Relaxed structures: W2S3Te

The amount of Cl in W2S3Te was varied, by putting it in place of one S atom (site 3 of 3) in cells of 24 and 12 atoms. In each cell the atoms and the lattice relaxed.

W2S3Te (R3m), relaxed in rev-vdW-DF2 (CP2K):
{"group": "R3m", "cell": {"a": 3.271, "c": 38.668}, "sites": [["S", "3a", 0, 0, 0.2136], ["S", "3a", 0, 0, 0.6236], ["S", "3a", 0, 0, 0.7035], ["Te", "3a", 0, 0, 0.1234], ["W", "3a", 0, 0, 0.5078], ["W", "3a", 0, 0, 0.9969]]}

Cl substituting for S (site 3 of 3) in W2S3Te (R3m), 8.33% Cl, relaxed in PBE+D3(BJ) (VASP):
{"group": "R3m", "cell": {"a": 6.456, "c": 37.868}, "sites": [["Cl", "3a", 0, 0, 0.715], ["S", "3a", 0, 0, 0.1232], ["S", "3a", 0, 0, 0.2052], ["S", "9b", 0.0005, 0.5002, 0.2052], ["S", "9b", 0.0015, 0.5007, 0.7143], ["S", "9b", 0.1668, 0.3336, 0.4566], ["Te", "3a", 0, 0, 0.6227], ["Te", "9b", 0.1667, 0.3335, 0.9541], ["W", "3a", 0, 0, 0.0071], ["W", "3a", 0, 0, 0.4974], ["W", "9b", 0.0114, 0.5057, 0.007], ["W", "9b", 0.1668, 0.3336, 0.8309]]}

Cl substituting for S (site 3 of 3) in W2S3Te (R3m), 8.33% Cl, relaxed in rev-vdW-DF2 (CP2K):
{"group": "R3m", "cell": {"a": 6.525, "c": 38.892}, "sites": [["Cl", "3a", 0, 0, 0.7137], ["S", "3a", 0, 0, 0.124], ["S", "3a", 0, 0, 0.2038], ["S", "9b", 0.0005, 0.5002, 0.2037], ["S", "9b", 0.0022, 0.5011, 0.7137], ["S", "9b", 0.1669, 0.3337, 0.4573], ["Te", "3a", 0, 0, 0.6249], ["Te", "9b", 0.0005, 0.5002, 0.6219], ["W", "3a", 0, 0, 0.0074], ["W", "3a", 0, 0, 0.497], ["W", "9b", 0.0162, 0.5081, 0.0075], ["W", "9b", 0.1668, 0.3336, 0.8306]]}

Cl substituting for S (site 3 of 3) in W2S3Te (R3m), 16.7% Cl, relaxed in PBE+D3(BJ) (VASP):
12
Lattice="-3.2279 0 0 1.614 -2.7955 0 0 1.8637 25.4987" pbc="T T T"
S -1.614 -0.932 1.525
Cl 0 -1.864 4.512
W -1.614 -0.932 6.295
Te 0 -1.864 8.222
S 0 0 11.37
W -1.614 0.932 12.919
S 0 0 14.469
S -1.614 -0.932 17.29
W 0 0 18.81
Te -1.614 -0.932 20.773
S -1.614 0.932 23.928
W -1.614 -0.932 25.475

Cl substituting for S (site 3 of 3) in W2S3Te (R3m), 16.7% Cl, relaxed in rev-vdW-DF2 (CP2K):
12
Lattice="-3.2612 0 0 1.6306 -2.8243 0 0 1.8829 26.1562" pbc="T T T"
W 0 0 0.015
S -1.631 -0.941 1.561
Cl 0 -1.883 4.638
W -1.631 -0.941 6.411
Te 0 -1.883 8.362
S 0 0 11.702
W -1.631 0.941 13.25
S 0 0 14.8
S -1.631 -0.941 17.774
W 0 0 19.292
Te -1.631 -0.941 21.27
S -1.631 0.941 24.626
